Relaxed structures: GaIn5N6

One point defect at a time was put into GaIn5N6: N vacancy (site 5 of 6); N vacancy (site 6 of 6); In interstitial. The perfect cell has 36 atoms. Its lattice was held, and the atoms relaxed.

A neutral N vacancy (site 5 of 6) in GaIn5N6 (P3m1), 36-atom cell, relaxed in PBE (VASP):
{"group": "P31m", "cell": {"a": 6.103, "c": 17.166}, "sites": [["Ga", "1a", 0, 0, 0.8252], ["Ga", "2b", "1/3", "2/3", 0.8378], ["In", "1a", 0, 0, 0.1653], ["In", "1a", 0, 0, 0.5037], ["In", "2b", "1/3", "2/3", 0.162], ["In", "2b", "1/3", "2/3", 0.5041], ["In", "3c", 0, 0.6655, 0.3336], ["In", "3c", 0, 0.666, 0.6743], ["In", "3c", 0, 0.6861, 0.9923], ["N", "1a", 0, 0, 0.2916], ["N", "1a", 0, 0, 0.6324], ["N", "2b", "1/3", "2/3", 0.2892], ["N", "2b", "1/3", "2/3", 0.6325], ["N", "2b", "1/3", "2/3", 0.9513], ["N", "3c", 0, 0.6662, 0.4612], ["N", "3c", 0, 0.6686, 0.1191], ["N", "3c", 0, 0.6696, 0.8056]]}

A neutral N vacancy (site 6 of 6) in GaIn5N6 (P3m1), 36-atom cell, relaxed in PBE (VASP):
{"group": "P31m", "cell": {"a": 6.103, "c": 17.166}, "sites": [["Ga", "3c", 0, 0.3713, 0.8339], ["In", "1a", 0, 0, 0.3332], ["In", "1a", 0, 0, 0.6945], ["In", "1a", 0, 0, 0.99], ["In", "2b", "1/3", "2/3", 0.3355], ["In", "2b", "1/3", "2/3", 0.6698], ["In", "2b", "1/3", "2/3", 0.9929], ["In", "3c", 0, 0.3283, 0.506], ["In", "3c", 0, 0.3326, 0.1635], ["N", "1a", 0, 0, 0.1172], ["N", "1a", 0, 0, 0.4596], ["N", "2b", "1/3", "2/3", 0.1187], ["N", "2b", "1/3", "2/3", 0.4635], ["N", "2b", "1/3", "2/3", 0.8002], ["N", "3c", 0, 0.323, 0.6339], ["N", "3c", 0, 0.3346, 0.2904], ["N", "3c", 0, 0.3347, 0.9458]]}

A neutral In interstitial in GaIn5N6 (P3m1), 36-atom cell, relaxed in PBE (VASP):
37
Lattice="5.2856 3.0516 0 5.2856 -3.0516 0 0 0 -17.1655" pbc="T T T"
In 3.665 -1.878 -17.149
N 7.093 -1.951 -15.084
N 3.596 -1.955 -15.021
N 5.341 1.086 -15.048
In 5.354 -2.985 -14.297
In 3.57 0.085 -14.31
In 7.104 0.07 -14.318
N 7.077 -0.013 -12.17
N 0.038 -0.017 -12.139
N 3.556 -0.008 -12.149
In 1.797 1.014 -11.433
In 5.327 0.992 -11.425
In 8.832 0.996 -11.447
N 1.775 0.943 -9.266
N 8.796 0.904 -9.278
N 5.312 0.908 -9.247
In 3.525 -0.112 -8.605
In 5.294 2.965 -8.614
In 7.06 -0.106 -8.492
N 5.274 2.912 -6.453
N 3.507 -0.213 -6.442
N 7.022 -0.204 -6.245
In 5.194 0.914 -5.772
In 8.828 0.84 -5.651
In 1.775 0.711 -5.648
N 4.603 1.037 -3.607
N 4.135 -2.116 -3.508
N 1.75 -0.501 -3.502
In 5.823 -0.786 -3.33
Ga 5.262 2.612 -2.757
Ga 3.184 0.354 -2.654
Ga 7.685 0.791 -2.73
N 5.355 -2.948 -0.853
N 7.195 0.247 -0.865
N 3.58 0.175 -0.788
In 7.088 -1.851 -0.062
In 5.385 1.157 -0.016
